Relaxed structures: FeF2

Films of FeF2 with (110) faces were cut to different thicknesses. Each has the bulk's composition, and bare surfaces. The in-plane lattice was held at the bulk's, and all atoms relaxed.

FeF2 (C2/m), spin-polarized, not the ground state, relaxed in PBEsol:
{"group": "C2/m", "cell": {"a": 15.442, "b": 2.823, "c": 5.085, "beta": 92.62}, "sites": [["F", "4i", 0.0685, 0.5, 0.7939], ["F", "4i", 0.093, 0, 0.2929], ["F", "4i", 0.2364, 0, 0.7146], ["Fe", "2a", 0, 0, 0], ["Fe", "4i", 0.1587, 0.5, 0.5222]]}

The (110) surface of FeF2 (C2/m), 3.7 Å film, spin-polarized, not the ground state, relaxed in PBEsol:
12
Lattice="5.1033 -0.0869 0 -0.3937 7.802 0 0 0 16.2838" pbc="T T F"
F 0.729 2.272 6.481
F 3.64 6.877 6.78
Fe 4.734 0.799 7.08
F 1.405 4.927 7.389
F 3.188 1.862 7.536
Fe 1.849 3.163 7.901
Fe 2.835 6.046 8.383
F 1.495 7.347 8.747
F 3.279 4.282 8.895
Fe 0.343 0.608 9.203
F 1.043 2.332 9.503
F 3.954 6.937 9.802

The (110) surface of FeF2 (C2/m), 6.5 Å film, spin-polarized, not the ground state, relaxed in PBEsol:
21
Lattice="5.1033 -0.0869 0 -0.3937 7.802 0 0 0 19.0489" pbc="T T F"
F 1.348 1.832 6.665
Fe 0.004 0.583 7.094
F 3.377 6.996 7.08
F 1.511 4.738 7.287
F 3.952 1.937 7.909
Fe 2.409 3.16 7.862
F 0.767 7.416 8.411
Fe 2.248 6.052 8.605
F 3.582 4.537 8.895
F 1.401 2.297 9.344
Fe -0.017 0.996 9.524
F 3.274 7.41 9.705
F 1.094 5.17 10.154
Fe 2.427 3.655 10.444
F 3.908 2.291 10.638
F 0.723 7.769 11.14
Fe 2.266 6.547 11.187
F 3.164 4.969 11.762
Fe -0.038 1.408 11.955
F 1.298 2.711 11.969
F 3.721 0.073 12.384

The (110) surface of FeF2 (C2/m), 9.2 Å film, spin-polarized, not the ground state, relaxed in PBEsol:
30
Lattice="5.1033 -0.0869 0 -0.3937 7.802 0 0 0 21.8141" pbc="T T F"
F 1.337 1.787 6.671
F 3.37 6.919 6.996
Fe 0.013 0.521 7.148
F 1.547 4.655 7.151
Fe 2.378 3.066 7.868
F 3.881 1.783 7.961
Fe 2.303 5.967 8.389
F 0.742 7.292 8.401
F 3.675 4.436 8.737
F 1.339 2.256 9.366
Fe 5.01 0.75 9.472
F 3.159 7.202 9.798
F 1.359 5.244 10.105
Fe 2.588 3.594 10.265
F 4.034 2.182 10.667
F 1.026 0.221 11.147
Fe 2.079 6.611 11.549
F 3.308 4.961 11.709
F 1.507 3.002 12.016
Fe 0.051 1.652 12.342
F 3.721 0.147 12.448
F 0.992 5.769 13.077
F 3.925 2.913 13.413
Fe 2.363 4.237 13.425
F 1.18 0.62 13.853
Fe 2.289 7.138 13.946
Fe -0.056 1.968 14.666
F 3.12 5.55 14.663
F 1.297 3.286 14.818
F 3.723 0.615 15.143

The (110) surface of FeF2 (C2/m), 12.0 Å film, spin-polarized, not the ground state, relaxed in PBEsol:
39
Lattice="5.1033 -0.0869 0 -0.3937 7.802 0 0 0 24.5792" pbc="T T F"
F 1.388 1.76 6.695
Fe -0.016 0.562 7.141
F 3.291 7.02 7.084
F 1.515 4.687 7.279
F 4.006 1.968 7.921
Fe 2.399 3.112 7.865
F 0.661 7.275 8.418
Fe 2.24 6.044 8.577
F 3.61 4.553 8.82
F 1.494 2.141 9.369
Fe -0.044 0.929 9.475
F 3.144 7.439 9.753
F 1.173 5.041 10.107
Fe 2.572 3.554 10.3
F 4.075 2.222 10.674
F 0.952 0.075 11.104
Fe 2.087 6.527 11.191
F 3.358 4.948 11.611
F 1.52 2.848 12.056
Fe -0.026 1.494 12.29
F 3.532 0.053 12.523
F 1.3 5.754 12.968
Fe 2.571 4.175 13.389
F 4.1 2.825 13.475
F 0.977 0.679 13.906
Fe 2.086 7.148 14.279
F 3.485 5.662 14.472
F 1.514 3.264 14.826
Fe -0.007 2.058 15.104
F 3.557 0.76 15.21
F 1.049 6.149 15.76
Fe 2.419 4.658 16.002
F 3.997 3.428 16.161
F 1.046 0.933 16.659
Fe 2.259 7.59 16.714
F 3.143 6.015 17.3
Fe -0.035 2.425 17.438
F 1.367 3.682 17.495
F 3.664 1.14 17.885
